Computed properties of La2Y2Lu2O9 (P3m1)

The starting structure is that of La2O3 (P-3m1), with 1/3 of the La replaced by Y and 1/3 of the La replaced by Lu in one ordered arrangement.

Method
The geometry is from r2SCAN (our DFT code, 500 eV cutoff) under symmetry constraints. Single-point runs followed with the hybrid HSEsol (our DFT code). Values from PBE (our DFT code) follow a separate relaxation.

Computing times, on virtual CPUs of a shared Intel Xeon (Granite Rapids) server
Method | k-points | One run
r2SCAN (our DFT code) | 8×8×2 | 1.9 min on 2 CPUs
r2SCAN (VASP) | 8×8×2 | not given
PBE (our DFT code) | 8×8×2 | 2 min on 1 CPU
HSEsol (our DFT code) | 4×4×1 | 2.6 min on 1 CPU
One run is the wall time to compute the 15-atom cell from scratch, at fixed geometry with those k-points, plus any analysis of its bands, orbitals and charges, which differs between methods.

Properties
Band gap (eV): r2SCAN gives 4.04, HSEsol gives 5.09, PBE gives 3.60
Formation energy (eV/atom): r2SCAN gives −3.720, PBE gives −3.401
Volume per atom (Å³): r2SCAN gives 14.20, PBE gives 14.47
Harmonic-mean electron mass (m_e): r2SCAN gives 1.946, PBE gives 1.954

In r2SCAN the gap is indirect; the valence edge is mainly O p. r2SCAN+rVV10 in the program VASP has no result, as it failed a test of convergence.

Stability
At 0 K, the machine-learned potential MACE-MPA-0 finds it unstable against strain.

Structure
data_La2Y2Lu2O9
_symmetry_space_group_name_H-M 'P3m1'
_symmetry_Int_Tables_number 156
_cell_length_a 3.726
_cell_length_b 3.726
_cell_length_c 17.711
_cell_angle_alpha 90
_cell_angle_beta 90
_cell_angle_gamma 120
loop_
_atom_site_label
_atom_site_fract_x
_atom_site_fract_y
_atom_site_fract_z
O1 0 0 0.1258
O2 0.3333 0.6667 0.2233
O3 0.6667 0.3333 0.9943
O4 0 0 0.4433
O5 0.3333 0.6667 0.5414
O6 0.6667 0.3333 0.3312
O7 0 0 0.7891
O8 0.3333 0.6667 0.8847
O9 0.6667 0.3333 0.6752
Y1 0.3333 0.6667 0.4087
Y2 0.3333 0.6667 0.7548
La1 0.3333 0.6667 0.0808
La2 0 0 0.583
Lu1 0 0 0.2514
Lu2 0 0 0.913